Relaxed structures: RbH

Films of RbH were cut with (001) or (110) faces. Each has the bulk's composition, and bare surfaces. The in-plane lattice was held at the bulk's, and all atoms relaxed.

The (001) surface of RbH (Fm-3m), 11.9 Å film, relaxed in PBEsol (Quantum ESPRESSO) (doubtful):
8
Lattice="4.19 0 0 0 4.19 0 0 0 21.8883" pbc="T T F"
Rb 2.095 2.095 6.502
H 0 0 6.556
H 2.095 2.095 9.438
Rb 0 0 9.471
Rb 2.095 2.095 12.417
H 0 0 12.45
H 2.095 2.095 15.332
Rb 0 0 15.387
